Relaxed structures: Al2AsSb

In Al2AsSb, one Al atom in 14 (next to 1 As and 3 Sb) was replaced by Si, Ni or Ga. All runs used one cell of 28 atoms, in which the atoms and the lattice relaxed.

Si substituting for Al (next to 1 As and 3 Sb) in Al2AsSb (R3m), 1 in 14, relaxed in PBEsol (VASP):
{"group": "R3", "cell": {"a": 11.054, "c": 20.52}, "sites": [["Al", "3a", 0, 0, 0.7907], ["Al", "9b", 0.0465, 0.811, 0.4585], ["Al", "9b", 0.0514, 0.8136, 0.945], ["Al", "9b", 0.141, 0.4279, 0.2794], ["Al", "9b", 0.1425, 0.4272, 0.7926], ["As", "3a", 0, 0, 0.1634], ["As", "9b", 0.046, 0.8087, 0.8253], ["As", "9b", 0.1421, 0.4284, 0.1597], ["Sb", "3a", 0, 0, 0.6614], ["Sb", "9b", 0.0459, 0.811, 0.3277], ["Sb", "9b", 0.1463, 0.4282, 0.6629], ["Si", "3a", 0, 0, 0.2814]]}

Ni substituting for Al (next to 1 As and 3 Sb) in Al2AsSb (R3m), 1 in 14, spin-polarized, relaxed in PBEsol (VASP):
{"group": "R3", "cell": {"a": 10.881, "c": 20.85}, "sites": [["Al", "3a", 0, 0, 0.2083], ["Al", "9b", 0.0466, 0.2339, 0.8766], ["Al", "9b", 0.0582, 0.2465, 0.3871], ["Al", "9b", 0.1443, 0.7145, 0.2085], ["Al", "9b", 0.1446, 0.7237, 0.7213], ["As", "3a", 0, 0, 0.8382], ["As", "9b", 0.0492, 0.2403, 0.5049], ["As", "9b", 0.1424, 0.7156, 0.8395], ["Ni", "3a", 0, 0, 0.7284], ["Sb", "3a", 0, 0, 0.3371], ["Sb", "9b", 0.0564, 0.2437, 0.0047], ["Sb", "9b", 0.1612, 0.7062, 0.3366]]}

Ga substituting for Al (next to 1 As and 3 Sb) in Al2AsSb (R3m), 1 in 14, relaxed in PBEsol (VASP):
{"group": "R3", "cell": {"a": 11.074, "c": 20.564}, "sites": [["Al", "3a", 0, 0, 0.7909], ["Al", "9b", 0.0475, 0.8096, 0.4575], ["Al", "9b", 0.0481, 0.8099, 0.9465], ["Al", "9b", 0.1426, 0.4284, 0.28], ["Al", "9b", 0.1432, 0.4291, 0.7913], ["As", "3a", 0, 0, 0.1614], ["As", "9b", 0.0476, 0.8095, 0.8266], ["As", "9b", 0.1428, 0.4286, 0.1601], ["Ga", "3a", 0, 0, 0.2813], ["Sb", "3a", 0, 0, 0.6616], ["Sb", "9b", 0.0474, 0.8098, 0.3279], ["Sb", "9b", 0.1433, 0.4286, 0.6618]]}
